Relaxed structures: InTaO4

The amount of Pt in InTaO4 was varied, by putting it in place of one In atom in cells of 48 and 24 atoms. In each cell the atoms and the lattice relaxed.

InTaO4 (P2/c), relaxed in r2SCAN+D3(BJ)-ATM:
{"group": "P2/c", "cell": {"a": 4.835, "b": 5.787, "c": 5.16, "beta": 91.3}, "sites": [["In", "2e", 0, 0.1774, 0.75], ["O", "4g", 0.2405, 0.1195, 0.0991], ["O", "4g", 0.2851, 0.3974, 0.5631], ["Ta", "2f", 0.5, 0.3264, 0.25]]}

Pt substituting for In in InTaO4 (P2/c), 12.5% Pt, spin-polarized, relaxed in HSE06:
{"group": "C2", "cell": {"a": 13.923, "b": 11.607, "c": 9.64, "beta": 132.24}, "sites": [["In", "2a", 0, 0.9646, 0], ["In", "2b", 0, 0.464, 0.5], ["In", "2b", 0, 0.9615, 0.5], ["In", "4c", 0.2494, 0.2884, 0.7495], ["In", "4c", 0.2495, 0.7858, 0.7494], ["O", "4c", 0.0746, 0.3144, 0.695], ["O", "4c", 0.0753, 0.8153, 0.1942], ["O", "4c", 0.0766, 0.3126, 0.1972], ["O", "4c", 0.0766, 0.8143, 0.6978], ["O", "4c", 0.091, 0.5725, 0.2334], ["O", "4c", 0.0937, 0.5739, 0.7366], ["O", "4c", 0.0939, 0.0727, 0.7359], ["O", "4c", 0.0939, 0.0728, 0.238], ["O", "4c", 0.1565, 0.6771, 0.5119], ["O", "4c", 0.1571, 0.1762, 0.5154], ["O", "4c", 0.1577, 0.1766, 0.0134], ["O", "4c", 0.1584, 0.6792, 0.0147], ["O", "4c", 0.1653, 0.4404, 0.0514], ["O", "4c", 0.1744, 0.4361, 0.5545], ["O", "4c", 0.1749, 0.935, 0.5559], ["O", "4c", 0.1757, 0.9365, 0.0528], ["Pt", "2a", 0, 0.4523, 0], ["Ta", "4c", 0, 0.7109, 0.2475], ["Ta", "4c", 0.0002, 0.2091, 0.2515], ["Ta", "4c", 0.2477, 0.5388, 0.495], ["Ta", "4c", 0.248, 0.5401, 0]]}

Pt substituting for In in InTaO4 (P2/c), 12.5% Pt, spin-polarized, relaxed in PBEsol:
{"group": "C2", "cell": {"a": 13.935, "b": 11.609, "c": 9.631, "beta": 132.29}, "sites": [["In", "2a", 0, 0.9649, 0], ["In", "2b", 0, 0.4644, 0.5], ["In", "2b", 0, 0.9614, 0.5], ["In", "4c", 0.2491, 0.2888, 0.7493], ["In", "4c", 0.2491, 0.7854, 0.7492], ["O", "4c", 0.0743, 0.3156, 0.6953], ["O", "4c", 0.0754, 0.816, 0.1944], ["O", "4c", 0.0763, 0.3138, 0.1964], ["O", "4c", 0.0768, 0.8151, 0.6987], ["O", "4c", 0.0897, 0.572, 0.2306], ["O", "4c", 0.0934, 0.0735, 0.7349], ["O", "4c", 0.0942, 0.5748, 0.7364], ["O", "4c", 0.0945, 0.0736, 0.238], ["O", "4c", 0.1561, 0.6762, 0.5114], ["O", "4c", 0.1575, 0.1757, 0.5164], ["O", "4c", 0.1576, 0.1758, 0.0138], ["O", "4c", 0.1587, 0.6784, 0.0161], ["O", "4c", 0.1649, 0.4402, 0.0511], ["O", "4c", 0.1742, 0.4355, 0.5538], ["O", "4c", 0.175, 0.9342, 0.5559], ["O", "4c", 0.1754, 0.9355, 0.0519], ["Pt", "2a", 0, 0.452, 0], ["Ta", "4c", 0.0003, 0.7107, 0.7534], ["Ta", "4c", 0.0003, 0.2091, 0.2515], ["Ta", "4c", 0.2472, 0.5389, 0.4939], ["Ta", "4c", 0.2483, 0.54, 0.0006]]}

Pt substituting for In in InTaO4 (P2/c), 12.5% Pt, spin-polarized, relaxed in r2SCAN:
{"group": "C2", "cell": {"a": 13.947, "b": 11.612, "c": 9.65, "beta": 132.27}, "sites": [["In", "2a", 0, 0.965, 0], ["In", "2b", 0, 0.4643, 0.5], ["In", "2b", 0, 0.9618, 0.5], ["In", "4c", 0.2494, 0.7855, 0.7494], ["In", "4c", 0.2494, 0.2882, 0.7495], ["O", "4c", 0.0747, 0.3153, 0.6954], ["O", "4c", 0.0754, 0.8161, 0.1946], ["O", "4c", 0.0767, 0.8151, 0.6982], ["O", "4c", 0.077, 0.313, 0.198], ["O", "4c", 0.0911, 0.5728, 0.233], ["O", "4c", 0.094, 0.0731, 0.7355], ["O", "4c", 0.0941, 0.5743, 0.7364], ["O", "4c", 0.0943, 0.0731, 0.2379], ["O", "4c", 0.1561, 0.6767, 0.512], ["O", "4c", 0.1569, 0.1758, 0.516], ["O", "4c", 0.1573, 0.1763, 0.0136], ["O", "4c", 0.1581, 0.6787, 0.015], ["O", "4c", 0.1658, 0.4397, 0.0515], ["O", "4c", 0.1743, 0.4354, 0.554], ["O", "4c", 0.1749, 0.9343, 0.5556], ["O", "4c", 0.1755, 0.9357, 0.0524], ["Pt", "2a", 0, 0.4525, 0], ["Ta", "4c", 0, 0.7114, 0.2474], ["Ta", "4c", 0.0002, 0.2095, 0.2519], ["Ta", "4c", 0.2477, 0.5383, 0.495], ["Ta", "4c", 0.2482, 0.5399, 0]]}

Pt substituting for In in InTaO4 (P2/c), 12.5% Pt, spin-polarized, relaxed in r2SCAN+D3(BJ)-ATM:
{"group": "C2", "cell": {"a": 13.928, "b": 11.588, "c": 9.635, "beta": 132.28}, "sites": [["In", "2a", 0, 0.9652, 0], ["In", "2b", 0, 0.4645, 0.5], ["In", "2b", 0, 0.9619, 0.5], ["In", "4c", 0.2493, 0.7854, 0.7495], ["In", "4c", 0.2494, 0.2881, 0.7495], ["O", "4c", 0.0748, 0.3158, 0.6956], ["O", "4c", 0.0755, 0.8165, 0.1948], ["O", "4c", 0.0769, 0.8155, 0.6985], ["O", "4c", 0.0772, 0.3133, 0.1983], ["O", "4c", 0.0911, 0.573, 0.2327], ["O", "4c", 0.094, 0.0733, 0.7352], ["O", "4c", 0.0942, 0.5746, 0.7362], ["O", "4c", 0.0945, 0.0733, 0.2378], ["O", "4c", 0.156, 0.6765, 0.5121], ["O", "4c", 0.1569, 0.1756, 0.5162], ["O", "4c", 0.1572, 0.1761, 0.0137], ["O", "4c", 0.1581, 0.6786, 0.0153], ["O", "4c", 0.1658, 0.4394, 0.0515], ["O", "4c", 0.1741, 0.435, 0.5537], ["O", "4c", 0.1748, 0.9339, 0.5554], ["O", "4c", 0.1754, 0.9354, 0.0522], ["Pt", "2a", 0, 0.4526, 0], ["Ta", "4c", 0, 0.7115, 0.2473], ["Ta", "4c", 0.0003, 0.2096, 0.252], ["Ta", "4c", 0.2476, 0.5382, 0.4949], ["Ta", "4c", 0.2483, 0.5397, 0]]}

Pt substituting for In in InTaO4 (P2/c), 25% Pt, spin-polarized, relaxed in HSE06:
24
Lattice="-4.664 0 -5.1288 4.9533 0 -5.1591 -4.8086 -5.8053 0.0152" pbc="T T T"
Ta -2.151 -3.905 -8.994
In 0.261 -1.017 -8.983
O -5.697 -5.039 -8.116
O -1.15 -2.297 -8.039
O -3.224 -3.514 -7.367
O 1.374 -0.717 -7.206
Pt -4.628 -4.905 -6.415
Ta -2.258 -1.93 -6.438
O -1.013 -0.717 -5.654
O 3.814 -0.694 -5.64
O -6.031 -3.514 -5.462
O -1.212 -3.503 -5.452
O -3.285 -2.287 -4.786
O 1.512 -2.297 -4.821
O -3.558 -5.039 -4.714
O -8.341 -5.103 -4.607
Ta -2.296 -3.876 -3.85
In 0.1 -1.017 -3.877
O -5.868 -5.103 -3.064
O -1.307 -2.287 -2.915
O -3.38 -3.503 -2.249
O 1.212 -0.694 -2.091
In -4.772 -4.778 -1.271
Ta -2.334 -1.93 -1.263

Pt substituting for In in InTaO4 (P2/c), 25% Pt, spin-polarized, relaxed in PBEsol:
24
Lattice="-4.6642 0 -5.1428 4.9313 0 -5.153 -4.7977 -5.8022 0.0051" pbc="T T T"
Ta -2.165 -3.901 -9.006
In 0.24 -1.014 -8.989
O -5.703 -5.043 -8.131
O -1.16 -2.307 -8.05
O -3.248 -3.518 -7.368
O 1.357 -0.698 -7.203
Pt -4.631 -4.906 -6.43
Ta -2.266 -1.933 -6.447
O -1.023 -0.698 -5.667
O 3.788 -0.683 -5.635
O -6.013 -3.518 -5.491
O -1.211 -3.488 -5.46
O -3.293 -2.292 -4.794
O 1.494 -2.307 -4.819
O -3.558 -5.043 -4.729
O -8.328 -5.109 -4.629
Ta -2.299 -3.876 -3.858
In 0.093 -1.014 -3.88
O -5.865 -5.109 -3.078
O -1.304 -2.292 -2.923
O -3.387 -3.488 -2.257
O 1.21 -0.683 -2.092
In -4.764 -4.777 -1.282
Ta -2.331 -1.933 -1.269

Pt substituting for In in InTaO4 (P2/c), 25% Pt, spin-polarized, relaxed in r2SCAN:
24
Lattice="-4.6721 0 -5.1418 4.9526 0 -5.1639 -4.8123 -5.8092 0.011" pbc="T T T"
Ta -2.161 -3.912 -9.012
In 0.251 -1.019 -8.999
O -5.712 -5.052 -8.14
O -1.154 -2.302 -8.052
O -3.24 -3.513 -7.385
O 1.375 -0.712 -7.221
Ta -2.267 -1.928 -6.452
Pt -4.637 -4.907 -6.43
O -1.024 -0.712 -5.661
O 3.809 -0.684 -5.646
O -6.034 -3.513 -5.475
O -1.213 -3.501 -5.462
O -3.299 -2.293 -4.8
O 1.505 -2.302 -4.83
O -3.562 -5.052 -4.72
O -8.348 -5.114 -4.623
Ta -2.301 -3.88 -3.859
In 0.099 -1.019 -3.883
O -5.878 -5.114 -3.073
O -1.303 -2.293 -2.919
O -3.388 -3.501 -2.256
O 1.214 -0.684 -2.094
In -4.777 -4.778 -1.277
Ta -2.335 -1.928 -1.267

Pt substituting for In in InTaO4 (P2/c), 25% Pt, spin-polarized, relaxed in r2SCAN+D3(BJ)-ATM:
24
Lattice="-4.6658 0 -5.1355 4.9432 0 -5.155 -4.8045 -5.7976 0.0098" pbc="T T T"
Ta -2.16 -3.906 -8.999
In 0.248 -1.018 -8.986
O -5.705 -5.045 -8.129
O -1.152 -2.3 -8.04
O -3.24 -3.505 -7.375
O 1.371 -0.707 -7.212
Pt -4.631 -4.896 -6.422
Ta -2.265 -1.922 -6.443
O -1.025 -0.707 -5.651
O 3.799 -0.677 -5.635
O -6.022 -3.505 -5.469
O -1.211 -3.491 -5.454
O -3.297 -2.29 -4.794
O 1.499 -2.3 -4.823
O -3.557 -5.045 -4.715
O -8.335 -5.108 -4.62
Ta -2.298 -3.874 -3.854
In 0.099 -1.018 -3.877
O -5.871 -5.108 -3.069
O -1.299 -2.29 -2.914
O -3.386 -3.491 -2.254
O 1.213 -0.677 -2.092
In -4.77 -4.766 -1.277
Ta -2.331 -1.922 -1.266
